Relaxed structures: CaGa2As2

In CaGa2As2, one Ga atom in 14 was replaced by Ge or Cd. All runs used one cell of 35 atoms, in which the atoms and the lattice relaxed.

CaGa2As2 (R-3m), relaxed in PBE (GPAW):
{"group": "R-3m", "cell": {"a": 4.044, "c": 25.292}, "sites": [["As", "6c", 0, 0, 0.2571], ["Ca", "3a", 0, 0, 0], ["Ga", "6c", 0, 0, 0.451]]}

CaGa2As2 (R-3m), relaxed in rSCAN (GPAW):
{"group": "R-3m", "cell": {"a": 3.993, "c": 25.02}, "sites": [["As", "6c", 0, 0, 0.2564], ["Ca", "3a", 0, 0, 0], ["Ga", "6c", 0, 0, 0.4513]]}

Ge substituting for Ga in CaGa2As2 (R-3m), 1 in 14, spin-polarized, relaxed in PBE (GPAW):
{"group": "R3", "cell": {"a": 10.706, "c": 25.478}, "sites": [["As", "3a", 0, 0, 0.1145], ["As", "3a", 0, 0, 0.5999], ["As", "9b", 0.0478, 0.8098, 0.7808], ["As", "9b", 0.0484, 0.8078, 0.2661], ["As", "9b", 0.1414, 0.4264, 0.1147], ["As", "9b", 0.1438, 0.4285, 0.6], ["Ca", "3a", 0, 0, 0.8571], ["Ca", "9b", 0.0496, 0.8114, 0.523], ["Ca", "9b", 0.1435, 0.4277, 0.8572], ["Ga", "3a", 0, 0, 0.4088], ["Ga", "9b", 0.0469, 0.8095, 0.0729], ["Ga", "9b", 0.0485, 0.811, 0.9751], ["Ga", "9b", 0.1424, 0.4298, 0.3083], ["Ga", "9b", 0.1432, 0.4287, 0.4061], ["Ge", "3a", 0, 0, 0.3074]]}

Cd substituting for Ga in CaGa2As2 (R-3m), 1 in 14, relaxed in PBE (GPAW):
{"group": "R3", "cell": {"a": 10.763, "c": 25.2}, "sites": [["As", "3a", 0, 0, 0.3991], ["As", "3a", 0, 0, 0.8861], ["As", "9b", 0.0439, 0.2361, 0.0658], ["As", "9b", 0.0498, 0.2415, 0.5515], ["As", "9b", 0.1337, 0.7178, 0.4023], ["As", "9b", 0.1436, 0.7144, 0.8859], ["Ca", "3a", 0, 0, 0.1424], ["Ca", "9b", 0.0492, 0.2366, 0.8081], ["Ca", "9b", 0.1475, 0.7191, 0.1433], ["Cd", "3a", 0, 0, 0.6937], ["Ga", "3a", 0, 0, 0.5917], ["Ga", "9b", 0.0474, 0.2375, 0.3593], ["Ga", "9b", 0.048, 0.2391, 0.2602], ["Ga", "9b", 0.1394, 0.7109, 0.6925], ["Ga", "9b", 0.1419, 0.7133, 0.5935]]}

Cd substituting for Ga in CaGa2As2 (R-3m), 1 in 14, relaxed in rSCAN (GPAW):
{"group": "R3", "cell": {"a": 10.626, "c": 24.923}, "sites": [["As", "3a", 0, 0, 0.3985], ["As", "3a", 0, 0, 0.8869], ["As", "9b", 0.0437, 0.2361, 0.0652], ["As", "9b", 0.0499, 0.2417, 0.5522], ["As", "9b", 0.1335, 0.7178, 0.4018], ["As", "9b", 0.1436, 0.7144, 0.8866], ["Ca", "3a", 0, 0, 0.1424], ["Ca", "9b", 0.0493, 0.2365, 0.808], ["Ca", "9b", 0.1477, 0.7194, 0.1432], ["Cd", "3a", 0, 0, 0.6926], ["Ga", "3a", 0, 0, 0.5912], ["Ga", "9b", 0.0475, 0.2376, 0.359], ["Ga", "9b", 0.0481, 0.239, 0.2607], ["Ga", "9b", 0.1393, 0.7108, 0.6922], ["Ga", "9b", 0.1417, 0.7131, 0.5939]]}
